Relaxed structures: InGaPSb

The amount of Cd in InGaPSb was varied, by putting it in place of one Ga atom in cells of 28 and 16 atoms. In each cell the atoms and the lattice relaxed.

Cd substituting for Ga in InGaPSb (R3m), 14.3% Cd, relaxed in PBEsol (VASP):
{"group": "R3", "cell": {"a": 11.089, "c": 21.362}, "sites": [["Cd", "3a", 0, 0, 0.9398], ["Ga", "9b", 0.0413, 0.2353, 0.6037], ["Ga", "9b", 0.1467, 0.7157, 0.9352], ["In", "3a", 0, 0, 0.4183], ["In", "9b", 0.051, 0.2457, 0.085], ["In", "9b", 0.1428, 0.7118, 0.4164], ["P", "3a", 0, 0, 0.2991], ["P", "9b", 0.0508, 0.2524, 0.9671], ["P", "9b", 0.1382, 0.7099, 0.298], ["Sb", "3a", 0, 0, 0.8091], ["Sb", "9b", 0.0533, 0.2395, 0.4792], ["Sb", "9b", 0.1453, 0.7156, 0.81]]}

Cd substituting for Ga in InGaPSb (R3m), 25% Cd, relaxed in PBEsol (VASP):
{"group": "R3m", "cell": {"a": 8.373, "c": 21.511}, "sites": [["Cd", "3a", 0, 0, 0.9856], ["Ga", "9b", 0.0062, 0.5031, 0.9927], ["In", "3a", 0, 0, 0.5108], ["In", "9b", 0.1724, 0.3448, 0.8461], ["P", "3a", 0, 0, 0.6296], ["P", "9b", 0.1733, 0.3466, 0.9628], ["Sb", "3a", 0, 0, 0.1141], ["Sb", "9b", 0.1691, 0.3383, 0.4517]]}
